Relaxed structures: TiRuNiGa

Films of TiRuNiGa with (110) faces were cut to different thicknesses. Each has the bulk's composition, and bare surfaces. The in-plane lattice was held at the bulk's, and all atoms relaxed.

The (110) surface of TiRuNiGa (P4mm), 4.3 Å film, relaxed in PBEsol (GPAW):
8
Lattice="5.6304 0 0 0 4.3304 0 0 0 15.1631" pbc="T T F"
Ga 2.794 2.165 6.269
Ti 5.581 2.165 6.482
Ru 4.217 0 6.676
Ni 1.484 0 6.77
Ni 1.484 2.165 8.393
Ru 4.217 2.165 8.487
Ti 5.581 0 8.681
Ga 2.794 0 8.894

The (110) surface of TiRuNiGa (P4mm), 6.5 Å film, relaxed in PBEsol (GPAW):
12
Lattice="5.6304 0 0 0 4.3304 0 0 0 17.3261" pbc="T T F"
Ga 2.782 2.165 6.306
Ti 5.586 2.165 6.483
Ru 4.205 0 6.625
Ni 1.478 0 6.663
Ga 2.78 0 8.663
Ti 5.629 0 8.663
Ni 1.446 2.165 8.663
Ru 4.271 2.165 8.663
Ni 1.478 0 10.663
Ru 4.205 0 10.701
Ti 5.586 2.165 10.844
Ga 2.782 2.165 11.02

The (110) surface of TiRuNiGa (P4mm), 8.7 Å film, relaxed in PBEsol (GPAW):
16
Lattice="5.6304 0 0 0 4.3304 0 0 0 19.4892" pbc="T T F"
Ga 2.788 2.165 6.285
Ti 5.577 2.165 6.442
Ni 1.497 0 6.693
Ru 4.174 0 6.672
Ni 1.454 2.165 8.503
Ti 0.003 0 8.644
Ru 4.272 2.165 8.637
Ga 2.757 0 8.772
Ga 2.757 2.165 10.717
Ti 0.003 2.165 10.845
Ru 4.272 0 10.852
Ni 1.454 0 10.987
Ni 1.497 2.165 12.796
Ru 4.174 2.165 12.817
Ti 5.577 0 13.047
Ga 2.788 0 13.204
